Crystal record: Fe3Pd3Pt2Ni2 (Pm)

Fe3Pd3Pt2Ni2 was modelled from Fe3Co3Pt2Ni2 (Pm; itself made from CoFe by substitution) by replacing Co by Pd.

Structure relaxed by PBEsol in the program GPAW. Also run on that structure: r2SCAN (VASP) and mBEEF (VASP).

Computing times, on virtual CPUs of a shared Intel Xeon server
Method | k-points | One run
PBEsol (GPAW) | 5×11×5 | 11 min on 8 CPUs
r2SCAN (VASP) | 5×11×5 | not given
mBEEF (VASP) | 5×11×5 | not given
One run is the wall time to compute the 10-atom cell from scratch, at fixed geometry with those k-points, plus any analysis of its bands, orbitals and charges, which differs between methods.

mBEEF is a meta-GGA that was fitted to molecules, solids and adsorption together. The density of states is a broadened average over interpolated bands, and can be 20% or more from the value at the Fermi level itself. The spins were started parallel, and another order may lie lower.

The crystal is monoclinic, Pm (No. 6), with a = 6.545 Å, b = 2.696 Å, c = 7.586 Å, β = 101.1°. Its sites are Fe 1a (0.618, 0, 0.802), 1a (0.174, 0, 0.631), 1a (0.779, 0, 0.404); Pd 1b (0.480, 1/2, 0.521), 1b (0.091, 1/2, 0.320), 1b (0.720, 1/2, 0.095); Ni 1b (0.872, 1/2, 0.673), 1b (0.340, 1/2, 0.892); Pt 1a (0.022, 0, 0.963), 1a (0.405, 0, 0.197).

Property | PBEsol | r2SCAN | mBEEF
Formation energy (eV/atom) | −0.043 | n/a | n/a
Spin moment per atom (μB) | 1.17 | 1.25 | 1.25
Volume per atom (Å³) | 13.13 | n/a | n/a
Density of states at E_F (states/eV per atom) | 0.95 | 0.75 | 0.73

It has no band gap in PBEsol. The machine-learned potential SevenNet-0 has no result, as it relaxes the parent to another structure.